Relaxed structures: TaNbCo8Al2

One point defect at a time was put into TaNbCo8Al2: Al vacancy (next to 3 Al, 12 Co and 1 Nb); Co-on-Al antisite (next to 3 Al, 12 Co and 1 Nb). The perfect cell has 36 atoms. Its lattice was held, and the atoms relaxed.

TaNbCo8Al2 (P3m1), spin-polarized, relaxed in r2SCAN:
{"group": "P3m1", "cell": {"a": 4.735, "c": 7.687}, "sites": [["Al", "1b", "1/3", "2/3", 0.5564], ["Al", "1c", "2/3", "1/3", 0.4439], ["Co", "1a", 0, 0, 0.0002], ["Co", "1a", 0, 0, 0.4998], ["Co", "3d", 0.1715, 0.3429, 0.2552], ["Co", "3d", 0.3426, 0.1713, 0.745], ["Nb", "1c", "2/3", "1/3", 0.0714], ["Ta", "1b", "1/3", "2/3", 0.928]]}

TaNbCo8Al2 (P3m1), spin-polarized, relaxed in PBEsol:
{"group": "P3m1", "cell": {"a": 4.666, "c": 7.542}, "sites": [["Al", "1b", "1/3", "2/3", 0.5513], ["Al", "1c", "2/3", "1/3", 0.4492], ["Co", "1a", 0, 0, 0.4996], ["Co", "1a", 0, 0, 0.9998], ["Co", "3d", 0.1694, 0.3387, 0.2508], ["Co", "3d", 0.3385, 0.1692, 0.7488], ["Nb", "1c", "2/3", "1/3", 0.0836], ["Ta", "1b", "1/3", "2/3", 0.9177]]}

A neutral Al vacancy (next to 3 Al, 12 Co and 1 Nb) in TaNbCo8Al2 (P3m1), 36-atom cell, spin-polarized, relaxed in r2SCAN:
{"group": "P31m", "cell": {"a": 8.202, "c": 7.687}, "sites": [["Al", "2b", "1/3", "2/3", 0.5571], ["Al", "3c", 0, 0.6861, 0.449], ["Co", "3c", 0, 0.1615, 0.2509], ["Co", "3c", 0, 0.3362, 0.9994], ["Co", "3c", 0, 0.3376, 0.5001], ["Co", "3c", 0, 0.5078, 0.745], ["Co", "6d", 0.1652, 0.8293, 0.7459], ["Co", "6d", 0.1701, 0.5052, 0.2562], ["Nb", "1a", 0, 0, 0.9001], ["Nb", "2b", "1/3", "2/3", 0.9355], ["Ta", "3c", 0, 0.6741, 0.0727]]}

A neutral Al vacancy (next to 3 Al, 12 Co and 1 Nb) in TaNbCo8Al2 (P3m1), 36-atom cell, spin-polarized, relaxed in PBEsol:
{"group": "P31m", "cell": {"a": 8.082, "c": 7.542}, "sites": [["Al", "2b", "1/3", "2/3", 0.5489], ["Al", "3c", 0, 0.7025, 0.4567], ["Co", "3c", 0, 0.1632, 0.2435], ["Co", "3c", 0, 0.3377, 0.5002], ["Co", "3c", 0, 0.3391, 0.9999], ["Co", "3c", 0, 0.5039, 0.7451], ["Co", "6d", 0.1663, 0.8295, 0.7529], ["Co", "6d", 0.1699, 0.5023, 0.2528], ["Nb", "1a", 0, 0, 0.894], ["Nb", "2b", "1/3", "2/3", 0.9182], ["Ta", "3c", 0, 0.668, 0.0836]]}

A neutral Co-on-Al antisite (next to 3 Al, 12 Co and 1 Nb) in TaNbCo8Al2 (P3m1), 36-atom cell, spin-polarized, relaxed in r2SCAN:
{"group": "P31m", "cell": {"a": 8.202, "c": 7.687}, "sites": [["Al", "2b", "1/3", "2/3", 0.5561], ["Al", "3c", 0, 0.6829, 0.4481], ["Co", "1a", 0, 0, 0.5642], ["Co", "3c", 0, 0.1613, 0.2534], ["Co", "3c", 0, 0.3338, 0.9992], ["Co", "3c", 0, 0.3356, 0.4987], ["Co", "3c", 0, 0.5059, 0.7437], ["Co", "6d", 0.1628, 0.8291, 0.7451], ["Co", "6d", 0.1706, 0.5053, 0.2549], ["Nb", "1a", 0, 0, 0.9143], ["Nb", "2b", "1/3", "2/3", 0.9316], ["Ta", "3c", 0, 0.6704, 0.0722]]}

A neutral Co-on-Al antisite (next to 3 Al, 12 Co and 1 Nb) in TaNbCo8Al2 (P3m1), 36-atom cell, spin-polarized, relaxed in PBEsol:
{"group": "P31m", "cell": {"a": 8.082, "c": 7.542}, "sites": [["Al", "2b", "1/3", "2/3", 0.5504], ["Al", "3c", 0, 0.6866, 0.4524], ["Co", "1a", 0, 0, 0.5597], ["Co", "3c", 0, 0.1634, 0.249], ["Co", "3c", 0, 0.3327, 0.4997], ["Co", "3c", 0, 0.3359, 0.9998], ["Co", "3c", 0, 0.5038, 0.7465], ["Co", "6d", 0.1646, 0.8309, 0.7501], ["Co", "6d", 0.1696, 0.5026, 0.252], ["Nb", "1a", 0, 0, 0.904], ["Nb", "2b", "1/3", "2/3", 0.9179], ["Ta", "3c", 0, 0.6681, 0.0816]]}
